Relaxed structures: Mg2Zn2SeTe3

Shear strain was applied to Mg2Zn2SeTe3 between [001] and [010]. The strain is the decrease of the right angle between them, in hundredths of a radian. Indices refer to the conventional cell of the ordered crystal (Pmm2). On the tetragonal axes of the simpler crystal in which Se and Te aren't told apart, [001] is of the type <001> and [010] is of the type <100>. Only the atoms relaxed in the strained cells.

Mg2Zn2SeTe3 (Pmm2), +1.8% shear strain between [001] and [010], relaxed in PBE (VASP):
{"group": "Pm", "cell": {"a": 6.241, "b": 4.385, "c": 8.825, "beta": 91.03}, "sites": [["Mg", "1b", 0.5114, 0.5, 0.2319], ["Mg", "1b", 0.5118, 0.5, 0.7634], ["Se", "1b", 0.7631, 0.5, 0.0001], ["Te", "1a", 0.2349, 0, 0.7586], ["Te", "1a", 0.2352, 0, 0.2458], ["Te", "1b", 0.7589, 0.5, 0.4999], ["Zn", "1a", 0.005, 0, 0.5001], ["Zn", "1a", 0.9797, 0, 0.0002]]}

Mg2Zn2SeTe3 (Pmm2), +3.6% shear strain between [001] and [010], relaxed in PBE (VASP):
{"group": "Pm", "cell": {"a": 6.242, "b": 4.385, "c": 8.826, "beta": 92.06}, "sites": [["Mg", "1b", 0.511, 0.5, 0.2296], ["Mg", "1b", 0.5118, 0.5, 0.7611], ["Se", "1b", 0.763, 0.5, 0.0003], ["Te", "1a", 0.2351, 0, 0.7607], ["Te", "1a", 0.2355, 0, 0.2479], ["Te", "1b", 0.7589, 0.5, 0.4998], ["Zn", "1a", 0.005, 0, 0.5002], ["Zn", "1a", 0.9796, 0, 0.0004]]}

Mg2Zn2SeTe3 (Pmm2), +5.4% shear strain between [001] and [010], relaxed in PBE (VASP):
{"group": "Pm", "cell": {"a": 6.243, "b": 4.385, "c": 8.828, "beta": 93.09}, "sites": [["Mg", "1b", 0.5105, 0.5, 0.2272], ["Mg", "1b", 0.5116, 0.5, 0.7587], ["Se", "1b", 0.763, 0.5, 0.0004], ["Te", "1a", 0.2354, 0, 0.763], ["Te", "1a", 0.236, 0, 0.25], ["Te", "1b", 0.759, 0.5, 0.4996], ["Zn", "1a", 0.0051, 0, 0.5004], ["Zn", "1a", 0.9793, 0, 0.0007]]}
